Relaxed structures: InAlN2

A uniaxial stress strained InAlN2 along [0001]. Positive strain is tensile. The atoms and the rest of the lattice relaxed, so that the only stress is the imposed one.

InAlN2 (P3m1), -1% uniaxial strain along [0001], relaxed in PBE (VASP):
{"group": "P3m1", "cell": {"a": 3.345, "c": 5.445}, "sites": [["Al", "1a", 0, 0, 0.4986], ["In", "1b", "1/3", "2/3", 0.9992], ["N", "1a", 0, 0, 0.1556], ["N", "1b", "1/3", "2/3", 0.5965]]}

InAlN2 (P3m1), +2% uniaxial strain along [0001], other dimensions held, relaxed in PBE (VASP):
{"group": "P3m1", "cell": {"a": 3.336, "c": 5.61}, "sites": [["Al", "1a", 0, 0, 0.4962], ["In", "1b", "1/3", "2/3", 0.9968], ["N", "1a", 0, 0, 0.1584], ["N", "1b", "1/3", "2/3", 0.5986]]}
